Computed properties of AlGaSnBi2 (P4/nmm)

AlGaSnBi2 was built from Ga2SnBi2 (I4/mmm) by making a 1 + 1 superlattice of Ga and Al (001) planes (on the ordered crystal's own axes).

Structure relaxed by PBEsol in the program VASP. Relaxed separately: the machine-learned potential PET-OMAD-S and r2SCAN (VASP).

Computing times, on virtual CPUs of a shared Intel Xeon server
Method | k-points | One run
PBEsol (VASP) | 8×8×2 | 3 min on 2 CPUs
r2SCAN (VASP) | 8×8×2 | 89 s on 8 CPUs
MS-PBEl (VASP) | 8×8×2 | 4.5 min on 2 CPUs
HSE06 (VASP) | 8×8×2 | 17 min on 16 CPUs
PET-OMAD-S | n/a | under 1 s on 1 CPU
One run is the wall time to compute the 10-atom cell from scratch, at fixed geometry with those k-points, plus any analysis of its bands, orbitals and charges, which differs between methods. HSE06 (VASP) takes its exact exchange from every second k-point along each axis.

Optical values are for the mean permittivity over polarisations, from direct transitions, broadened by 0.1 eV or more, and lack excitons, local fields and phonons. They have a k-mesh of their own (12×12×4), which can leave them a few per cent off. Free electrons have Gaussian fillings of 0.2 eV here, and an assumed damping of 0.1 eV. In tests on known metals, the reflectance of orange or red light was typically 5 points off, but up to 30 in coloured ones such as copper and gold. In tests on known crystals, the index and extinction at 193 nm were typically 0.1 off, and at times 0.6. A review of the runs doubts the refractive index at 589 nm, reflectance at 589 nm, extinction coefficient at 193 nm, volume per atom and formation energy from r2SCAN (VASP), as this method may have relaxed the cell to another structure than the given one.

The crystal is tetragonal (P4/nmm). Its primitive cell in JSON:
{"lattice_angstrom": [[3.8838, 0.0, 0.0], [0.0, 3.8838, 0.0], [0.0, 0.0, 16.9884]], "species": ["Al", "Al", "Ga", "Ga", "Sn", "Sn", "Bi", "Bi", "Bi", "Bi"], "fractional": [[0.0, 0.5, 0.25], [0.5, 0.0, 0.25], [0.5, 0.0, 0.75], [0.0, 0.5, 0.75], [0.0, 0.0, 0.9998], [0.5, 0.5, 0.5002], [0.0, 0.0, 0.3888], [0.5, 0.5, 0.8955], [0.5, 0.5, 0.1112], [0.0, 0.0, 0.6045]]}

Formation energy (eV/atom): PBEsol gives 0.129, PET-OMAD-S gives 0.128, r2SCAN gives 0.215
Volume per atom (Å³): PBEsol gives 25.63, PET-OMAD-S gives 25.85, r2SCAN gives 28.90
Reflectance at 589 nm (%): PBEsol gives 82.5, r2SCAN gives 60.2
Refractive index at 589 nm: PBEsol gives 1.86, r2SCAN gives 3.40
Extinction coefficient at 193 nm: PBEsol gives 2.02, r2SCAN gives 2.09

It has no band gap in PBEsol. It has none in HSE06 either.

At 0 K, PET-OMAD-S finds it unstable, with imaginary vibration in a supercell of 40 atoms (down to 28i cm⁻¹). In PBEsol it is unstable against its elements.